Crystal record: Rh10NiPt (I4/mmm)

This crystal was built from Rh5Pt (P4/mmm) by replacing 50% of the Pt by Ni in an ordered pattern.

How was it computed?
The geometry is from r2SCAN (our DFT code, 500 eV cutoff) under symmetry constraints. Values from the hybrid HSE06 (our DFT code) and PBEsol (our DFT code) follow a separate relaxation.

Computing times, on virtual CPUs of a shared AMD EPYC server
Method | k-points | One run
r2SCAN (our DFT code) | 8×8×8 | 2.5 min on 2 CPUs
PBEsol (our DFT code) | 8×8×8 | 2.4 min on 1 CPU
r2SCAN+rVV10 (our DFT code) | 8×8×8 | 2.3 min on 2 CPUs
HSE06 (our DFT code) | 8×8×8 | 2.5 min on 16 CPUs
One run is the wall time to compute the 12-atom cell from scratch, at fixed geometry with those k-points, plus any analysis of its bands, orbitals and charges, which differs between methods.

r2SCAN tends to overstate a metal's moments. HSE06 tends to make a metal's bands too wide and its moments too large, so a GGA is often nearer to measurement. Bulk Rh10NiPt was computed with parallel spins. At its relaxed geometry under PBEsol, one antiparallel start ends within 15 meV per magnetic atom, so the true order is left open. That test may not hold for r2SCAN, which finds much larger moments.

Where are the atoms?
The crystal is tetragonal (I4/mmm). Its primitive cell in extended XYZ format, in Å:
12
Lattice="-2.6813 2.6813 0 -2.6813 -2.6813 0 2.6813 0 11.3933" pbc="T T T"
Rh 0 0 0
Rh -2.681 0 0
Rh 0 0 3.797
Rh -2.681 0 3.797
Rh 0 0 7.596
Rh -2.681 0 7.596
Rh -1.341 -1.341 1.903
Rh -1.341 1.341 1.912
Rh -1.341 -1.341 9.491
Rh -1.341 1.341 9.481
Ni -1.341 -1.341 5.697
Pt -1.341 1.341 5.697

What is known of its stability?
At 0 K, r2SCAN finds no imaginary vibration at the zone centre. Its r2SCAN energy of mixing from Rh5Pt and Rh5Ni in the P4/mmm structure is −13 meV/atom.

What does the calculation predict?
Property | r2SCAN | HSE06 | PBEsol
Formation energy (eV/atom) | −0.005 | n/a | 0.002
Spin moment per atom (μB) | 0.21 | 0.32 | 0.07
Volume per atom (Å³) | 13.65 | n/a | 13.41
Bulk modulus (GPa) | n/a | n/a | 287

It has no band gap in r2SCAN, and the states at the Fermi level are mainly Rh d. It has none in HSE06 either. VdW-DF2 in the program VASP disagrees on the volume per atom, giving 15.24 Å³.